Computed properties of V4Co4SnSi3 (P-43m)

V4Co4SnSi3 was modelled from VCoSi (F-43m; itself made from CoSi2 by substitution) by replacing 25% of the Si by Sn in an ordered pattern.

How was it computed?
VASP relaxed the cell in PBE, with PBE PAW potentials (Si, V_sv, Co, Sn_d), a 500 eV cutoff, Gaussian smearing of 0.02 eV. That geometry also served for mBJ (VASP). A copy was also relaxed with the machine-learned potential PET-OMat-S.

Computing times, on virtual CPUs of a shared server
Method | k-points | One run
PBE (VASP) | 5×5×5 | 2.1 min on 1 CPU
mBJ (VASP) | 5×5×5 | 14 min on 1 CPU
PET-OMat-S | n/a | under 1 s on 1 CPU
One run is the wall time to compute the 12-atom cell from scratch, at fixed geometry with those k-points, plus any analysis of its bands, orbitals and charges, which differs between methods.

The properties listed below are for a state with no moment on Co.

Where are the atoms?
data_V4Co4SnSi3
_symmetry_space_group_name_H-M 'P-43m'
_symmetry_Int_Tables_number 215
_cell_length_a 5.518
_cell_length_b 5.518
_cell_length_c 5.518
_cell_angle_alpha 90
_cell_angle_beta 90
_cell_angle_gamma 90
loop_
_atom_site_label
_atom_site_fract_x
_atom_site_fract_y
_atom_site_fract_z
Sn1 0 0 0
Si1 0 0.5 0.5
V1 0.5 0.5 0.5
V2 0 0 0.5
Co1 0.2588 0.2588 0.7412

What does the calculation predict?
Property | Method and value
Band gap (eV) | PBE gives 0.52, mBJ gives 0.78
Formation energy (eV/atom) | PBE gives −0.416, PET-OMat-S gives −0.404
Volume per atom (Å³) | PBE gives 14.00, PET-OMat-S gives 14.01
Bulk modulus (GPa) | PBE gives 179, PET-OMat-S gives 174

In PBE the gap is indirect; the valence edge is mainly Co d and V d; the conduction edge is mainly V d.

What is known of its stability?
At 0 K, PBE finds no imaginary vibration at the zone centre. Its PBE energy of mixing from VCoSi and VCoSn in the F-43m structure is +38 meV/atom.